Relaxed structures: Na2Au

One point defect at a time was put into Na2Au: Na vacancy; Au vacancy; C interstitial. The perfect cell has 24 atoms. Its lattice was held, and the atoms relaxed.

A neutral Na vacancy in Na2Au (I4/mcm), 24-atom cell, relaxed in PBEsol (VASP):
{"group": "Imm2", "cell": {"a": 10.295, "b": 11.118, "c": 10.295}, "sites": [["Au", "8e", 0.2395, 0.1238, 0.2489], ["Au", "8e", 0.2499, 0.1257, 0.7481], ["Na", "2a", 0, 0, 0.1612], ["Na", "2a", 0, 0, 0.814], ["Na", "2b", 0, 0.5, 0.1561], ["Na", "4c", 0.1679, 0, 0.5004], ["Na", "4c", 0.1757, 0.5, 0.4985], ["Na", "4d", 0, 0.2537, 0.3325], ["Na", "4d", 0, 0.2817, 0.6985], ["Na", "8e", 0.1738, 0.2526, 0.9982]]}

A neutral Au vacancy in Na2Au (I4/mcm), 24-atom cell, relaxed in PBEsol (VASP):
{"group": "I422", "cell": {"a": 10.295, "c": 11.118}, "sites": [["Au", "2a", 0, 0, 0], ["Au", "4c", 0, 0.5, 0], ["Au", "4d", 0, 0.5, 0.25], ["Au", "4e", 0, 0, 0.244], ["Na", "16k", 0.0752, 0.248, 0.628], ["Na", "16k", 0.0811, 0.2521, 0.1231]]}

A neutral C interstitial in Na2Au (I4/mcm), 24-atom cell, relaxed in PBEsol (VASP):
25
Lattice="-7.2799 0 5.5588 0 7.2799 -5.5588 0 -7.2799 -5.5588" pbc="T T T"
Au -0.109 0.11 -9.704
Au -0.109 0.11 -7.062
Na -1.326 -4.849 -5.586
Na -2.451 -1.274 -5.621
Na -1.326 2.431 -5.621
Na -4.928 1.241 -5.513
Au -0.05 -0.007 -4.436
Au -3.8 -3.666 -4.239
Au -3.609 3.587 -4.205
Na -2.484 -5.954 -2.824
Na -1.527 -2.555 -2.824
Na -5.07 -1.323 -2.824
Na -2.386 1.163 -2.824
Na -6.069 2.52 -2.824
Na -1.192 4.858 -2.824
Na -4.527 6.027 -2.824
Au -3.8 -3.666 -1.41
Au -3.609 3.587 -1.443
Au -0.05 -0.007 -1.213
Na -6.058 4.88 -0.234
Na -4.928 1.241 -0.135
Na -2.451 -1.274 -0.027
Na -6.058 -2.399 0.145
C -6.922 -1.079 2.735
Na -6.102 2.262 2.735
